Computed properties of LiFeZr2O6 (Amm2)

LiFeZr2O6 was built from KScTi2O6 (Cm; itself made from BaTiO3 by substitution) by replacing Ti by Zr, then replacing Sc by Fe, then replacing K by Li.

Structure relaxed by PBEsol in a DFT program. Relaxed separately: the machine-learned potential PET-OMat-S.

Computing times, on virtual CPUs of a shared Intel Xeon (Granite Rapids) server
Method | k-points | One run
PBEsol | 7×7×4 | 2.7 min on 2 CPUs
PET-OMat-S | n/a | under 1 s on 1 CPU
One run is the wall time to compute the 10-atom cell from scratch, at fixed geometry with those k-points, plus any analysis of its bands, orbitals and charges, which differs between methods.

A machine-learned potential finds that this structure, once disturbed, distorts and gains at least 197 meV per atom. Bulk LiFeZr2O6 was computed with parallel spins. At its relaxed geometry under PBEsol, the lower of two antiparallel starts ends about 20 meV per magnetic atom lower, so the moment, gap and stability given are not the ground state's.

The crystal is orthorhombic (Amm2). Its primitive cell in fractional coordinates:
a, b, c = 4.158, 4.158, 8.009 Å; α, β, γ = 90°, 90°, 84.5°
O 0.029 0.587 0.286
O 0.587 0.029 0.286
O 0.5472 0.5472 0.4971
O 0.029 0.587 0.7083
O 0.587 0.029 0.7083
O 0.5607 0.5607 0.9971
Li 0.8654 0.8654 0.9971
Fe 0.846 0.846 0.4971
Zr 0.5034 0.5034 0.2468
Zr 0.5034 0.5034 0.7474

Zr has 6 O at 1.99 to 2.27 Å; Fe has 5 O at 1.84 to 2.11 Å.

Band gap (eV): PBEsol gives 0.47
Formation energy (eV/atom): PBEsol gives −2.378
Spin moment per atom (μB): PBEsol gives 0.50
Volume per atom (Å³): PBEsol gives 13.78, PET-OMat-S gives 14.32

In PBEsol the valence edge is mainly O p; the conduction edge is mainly Fe d.

At 0 K, PET-OMat-S finds it unstable, with imaginary vibration at the zone centre (down to 205i cm⁻¹).